Relaxed structures: Y3AsS2

Films of Y3AsS2 with (100) faces were cut to different thicknesses. Each has the bulk's composition, and bare surfaces. Indices refer to the conventional cell of the ordered crystal (Immm). On the cubic axes of the simpler crystal in which S and As aren't told apart, (100) is of the type {110}. The in-plane lattice was held at the bulk's, and all atoms relaxed.

Y3AsS2 (Immm), relaxed in PBEsol:
{"group": "Immm", "cell": {"a": 3.942, "b": 5.566, "c": 11.762}, "sites": [["As", "2d", 0, 0.5, 0], ["S", "4j", 0, 0.5, 0.3341], ["Y", "2a", 0, 0, 0], ["Y", "4i", 0, 0, 0.3307]]}

Y3AsS2 (Immm), relaxed in r2SCAN+rVV10:
{"group": "Immm", "cell": {"a": 3.977, "b": 5.615, "c": 11.878}, "sites": [["As", "2d", 0, 0.5, 0], ["S", "4j", 0, 0.5, 0.3336], ["Y", "2a", 0, 0, 0], ["Y", "4i", 0, 0, 0.332]]}

The (100) surface of Y3AsS2 (Immm), 3.9 Å film, relaxed in r2SCAN:
12
Lattice="11.919 0 0 0 5.6331 0 0 0 14.971" pbc="T T F"
As 5.959 0 6.232
S 1.961 0 6.419
S 9.958 0 6.419
Y 5.959 2.817 6.817
Y 1.994 2.817 6.874
Y 9.925 2.817 6.874
Y 3.965 0 8.097
Y 7.954 0 8.097
Y 0 0 8.154
S 3.998 2.817 8.552
S 7.921 2.817 8.552
As 0 2.817 8.739

The (100) surface of Y3AsS2 (Immm), 3.9 Å film, relaxed in PBEsol:
12
Lattice="11.7625 0 0 0 5.5658 0 0 0 14.971" pbc="T T F"
S 1.976 0 6.354
As 5.881 0 6.352
S 9.786 0 6.354
Y 2.024 2.783 6.815
Y 9.739 2.783 6.815
Y 5.881 2.783 6.932
Y 0 0 8.039
Y 3.858 0 8.156
Y 7.905 0 8.156
As 0 2.783 8.619
S 3.905 2.783 8.617
S 7.858 2.783 8.617

The (100) surface of Y3AsS2 (Immm), 3.9 Å film, relaxed in r2SCAN+rVV10:
12
Lattice="11.8763 0 0 0 5.6149 0 0 0 14.971" pbc="T T F"
As 5.938 0 6.225
S 1.954 0 6.423
S 9.922 0 6.423
Y 5.938 2.807 6.806
Y 1.982 2.807 6.868
Y 9.894 2.807 6.868
Y 3.956 0 8.103
Y 7.92 0 8.103
Y 0 0 8.165
S 3.984 2.807 8.548
S 7.892 2.807 8.548
As 0 2.807 8.746

The (100) surface of Y3AsS2 (Immm), 5.9 Å film, relaxed in r2SCAN:
18
Lattice="11.919 0 0 0 5.6331 0 0 0 16.9421" pbc="T T F"
As 5.959 0 6.268
S 1.985 0 6.511
S 9.934 0 6.511
Y 2.072 2.817 6.671
Y 5.959 2.817 6.654
Y 9.847 2.817 6.671
Y 0 0 8.471
Y 4.028 0 8.471
Y 7.891 0 8.471
As 0 2.817 8.471
S 4.004 2.817 8.471
S 7.915 2.817 8.471
Y 2.072 2.817 10.271
Y 5.959 2.817 10.288
Y 9.847 2.817 10.271
S 1.985 0 10.431
S 9.934 0 10.431
As 5.959 0 10.674

The (100) surface of Y3AsS2 (Immm), 5.9 Å film, relaxed in PBEsol:
18
Lattice="11.7625 0 0 0 5.5658 0 0 0 16.9421" pbc="T T F"
As 5.881 0 6.27
S 1.961 0 6.521
S 9.801 0 6.521
Y 2.061 2.783 6.685
Y 5.881 2.783 6.671
Y 9.702 2.783 6.685
Y 0 0 8.471
Y 3.964 0 8.471
Y 7.798 0 8.471
As 0 2.783 8.471
S 3.958 2.783 8.471
S 7.804 2.783 8.471
Y 2.061 2.783 10.257
Y 5.881 2.783 10.271
Y 9.702 2.783 10.257
S 1.961 0 10.421
S 9.801 0 10.421
As 5.881 0 10.672

The (100) surface of Y3AsS2 (Immm), 5.9 Å film, relaxed in r2SCAN+rVV10:
18
Lattice="11.8763 0 0 0 5.6149 0 0 0 16.9421" pbc="T T F"
As 5.938 0 6.268
S 1.977 0 6.511
S 9.899 0 6.511
Y 2.065 2.807 6.666
Y 5.938 2.807 6.653
Y 9.812 2.807 6.666
Y 0 0 8.471
Y 4.011 0 8.471
Y 7.865 0 8.471
As 0 2.807 8.471
S 3.988 2.807 8.471
S 7.889 2.807 8.471
Y 2.065 2.807 10.276
Y 5.938 2.807 10.289
Y 9.812 2.807 10.276
S 1.977 0 10.431
S 9.899 0 10.431
As 5.938 0 10.674

The (100) surface of Y3AsS2 (Immm), 7.9 Å film, relaxed in r2SCAN:
24
Lattice="11.919 0 0 0 5.6331 0 0 0 18.9131" pbc="T T F"
As 5.959 0 6.258
S 1.998 0 6.457
S 9.921 0 6.457
Y 2.14 2.817 6.698
Y 5.959 2.817 6.706
Y 9.779 2.817 6.698
Y 0 0 8.397
Y 4.007 0 8.369
Y 7.912 0 8.369
As 0 2.817 8.392
S 3.973 2.817 8.569
S 7.946 2.817 8.569
S 1.986 0 10.344
S 9.933 0 10.344
As 5.959 0 10.521
Y 1.952 2.817 10.544
Y 5.959 2.817 10.516
Y 9.967 2.817 10.544
Y 0 0 12.207
Y 3.819 0 12.215
Y 8.099 0 12.215
S 3.962 2.817 12.456
S 7.957 2.817 12.456
As 0 2.817 12.655

The (100) surface of Y3AsS2 (Immm), 7.9 Å film, relaxed in PBEsol:
24
Lattice="11.7625 0 0 0 5.5658 0 0 0 18.9131" pbc="T T F"
As 5.881 0 6.282
S 1.975 0 6.473
S 9.787 0 6.473
Y 2.117 2.783 6.727
Y 9.646 2.783 6.727
Y 5.881 2.783 6.762
Y 0 0 8.403
Y 3.938 0 8.394
Y 7.824 0 8.394
As 0 2.783 8.409
S 3.925 2.783 8.587
S 7.838 2.783 8.587
S 1.956 0 10.326
S 9.806 0 10.326
As 5.881 0 10.505
Y 1.943 2.783 10.519
Y 5.881 2.783 10.51
Y 9.819 2.783 10.519
Y 0 0 12.151
Y 3.764 0 12.186
Y 7.998 0 12.186
S 3.906 2.783 12.44
S 7.856 2.783 12.44
As 0 2.783 12.631

The (100) surface of Y3AsS2 (Immm), 7.9 Å film, relaxed in r2SCAN+rVV10:
24
Lattice="11.8763 0 0 0 5.6149 0 0 0 18.9131" pbc="T T F"
As 5.938 0 6.262
S 1.989 0 6.459
S 9.887 0 6.459
Y 2.131 2.807 6.695
Y 5.938 2.807 6.708
Y 9.746 2.807 6.695
Y 0 0 8.402
Y 3.991 0 8.375
Y 7.885 0 8.375
As 0 2.807 8.397
S 3.958 2.807 8.57
S 7.918 2.807 8.57
S 1.98 0 10.343
S 9.896 0 10.343
As 5.938 0 10.516
Y 1.947 2.807 10.538
Y 5.938 2.807 10.511
Y 9.929 2.807 10.538
Y 0 0 12.206
Y 3.807 0 12.218
Y 8.069 0 12.218
S 3.949 2.807 12.454
S 7.927 2.807 12.454
As 0 2.807 12.651
